Relaxed structures: Ge3Si5

Biaxial strain was applied to Ge3Si5 in the (001) plane. Positive strain is tensile. The atoms and the rest of the lattice relaxed, so that the only stress is the imposed one.

Ge3Si5 (Pmm2), relaxed in PBEsol (GPAW):
{"group": "Pmm2", "cell": {"a": 3.911, "b": 7.818, "c": 5.522}, "sites": [["Ge", "1a", 0, 0, 0.5003], ["Ge", "2h", 0.5, 0.2523, 0.0001], ["Si", "1b", 0, 0.5, 0.4998], ["Si", "1c", 0.5, 0, 0.7525], ["Si", "1d", 0.5, 0.5, 0.7417], ["Si", "2g", 0, 0.254, 0.2528]]}

Ge3Si5 (Pmm2), +1.5% biaxial strain in the (001) plane, relaxed in PBEsol (GPAW):
{"group": "Pmm2", "cell": {"a": 3.969, "b": 7.935, "c": 5.456}, "sites": [["Ge", "1a", 0, 0, 0.5004], ["Ge", "2h", 0.5, 0.2522, 0.0001], ["Si", "1b", 0, 0.5, 0.4997], ["Si", "1c", 0.5, 0, 0.7526], ["Si", "1d", 0.5, 0.5, 0.7415], ["Si", "2g", 0, 0.254, 0.2528]]}

Ge3Si5 (Pmm2), +3% biaxial strain in the (001) plane, relaxed in PBEsol (GPAW):
{"group": "Pmm2", "cell": {"a": 4.028, "b": 8.052, "c": 5.383}, "sites": [["Ge", "1a", 0, 0, 0.5005], ["Ge", "2h", 0.5, 0.2522, 0.0001], ["Si", "1b", 0, 0.5, 0.4996], ["Si", "1c", 0.5, 0, 0.7527], ["Si", "1d", 0.5, 0.5, 0.7414], ["Si", "2g", 0, 0.254, 0.2529]]}

Ge3Si5 (Pmm2), +4.5% biaxial strain in the (001) plane, relaxed in PBEsol (GPAW):
{"group": "Pmm2", "cell": {"a": 4.087, "b": 8.169, "c": 5.314}, "sites": [["Ge", "1a", 0, 0, 0.5006], ["Ge", "2h", 0.5, 0.2522, 0.0001], ["Si", "1b", 0, 0.5, 0.4995], ["Si", "1c", 0.5, 0, 0.7527], ["Si", "1d", 0.5, 0.5, 0.7411], ["Si", "2g", 0, 0.2541, 0.253]]}

Ge3Si5 (Pmm2), +4.5% biaxial strain in the (001) plane, other dimensions held, relaxed in PBEsol (GPAW):
{"group": "Pmm2", "cell": {"a": 4.087, "b": 8.169, "c": 5.522}, "sites": [["Ge", "1a", 0, 0, 0.5008], ["Ge", "2h", 0.5, 0.2522, 0.0001], ["Si", "1b", 0, 0.5, 0.4993], ["Si", "1c", 0.5, 0, 0.7527], ["Si", "1d", 0.5, 0.5, 0.7414], ["Si", "2g", 0, 0.2542, 0.2529]]}
